Relaxed structures: Fe3Co3Pd2

Hydrostatic pressure was applied to Fe3Co3Pd2. The atoms and the lattice relaxed at each pressure.

Fe3Co3Pd2 (P4mm), at 3 GPa, spin-polarized, relaxed in PBEsol (VASP):
{"group": "P4mm", "cell": {"a": 2.762, "c": 12.332}, "sites": [["Co", "1a", 0, 0, 0.5314], ["Co", "1a", 0, 0, 0.7544], ["Co", "1a", 0, 0, 0.9812], ["Fe", "1b", 0.5, 0.5, 0.0979], ["Fe", "1b", 0.5, 0.5, 0.6384], ["Fe", "1b", 0.5, 0.5, 0.8678], ["Pd", "1a", 0, 0, 0.2347], ["Pd", "1b", 0.5, 0.5, 0.3942]]}

Fe3Co3Pd2 (P4mm), at 6 GPa, spin-polarized, relaxed in PBEsol (VASP):
{"group": "P4mm", "cell": {"a": 2.75, "c": 12.28}, "sites": [["Co", "1a", 0, 0, 0.5313], ["Co", "1a", 0, 0, 0.7544], ["Co", "1a", 0, 0, 0.9813], ["Fe", "1b", 0.5, 0.5, 0.0979], ["Fe", "1b", 0.5, 0.5, 0.6384], ["Fe", "1b", 0.5, 0.5, 0.8678], ["Pd", "1a", 0, 0, 0.2348], ["Pd", "1b", 0.5, 0.5, 0.3941]]}

Fe3Co3Pd2 (P4mm), at 9 GPa, spin-polarized, relaxed in PBEsol (VASP):
{"group": "P4mm", "cell": {"a": 2.738, "c": 12.233}, "sites": [["Co", "1a", 0, 0, 0.5311], ["Co", "1a", 0, 0, 0.7543], ["Co", "1a", 0, 0, 0.9814], ["Fe", "1b", 0.5, 0.5, 0.098], ["Fe", "1b", 0.5, 0.5, 0.6384], ["Fe", "1b", 0.5, 0.5, 0.8679], ["Pd", "1a", 0, 0, 0.2349], ["Pd", "1b", 0.5, 0.5, 0.394]]}

Fe3Co3Pd2 (P4mm), at 12 GPa, spin-polarized, relaxed in PBEsol (VASP):
{"group": "P4mm", "cell": {"a": 2.727, "c": 12.19}, "sites": [["Co", "1a", 0, 0, 0.531], ["Co", "1a", 0, 0, 0.7543], ["Co", "1a", 0, 0, 0.9814], ["Fe", "1b", 0.5, 0.5, 0.098], ["Fe", "1b", 0.5, 0.5, 0.6384], ["Fe", "1b", 0.5, 0.5, 0.868], ["Pd", "1a", 0, 0, 0.235], ["Pd", "1b", 0.5, 0.5, 0.3939]]}
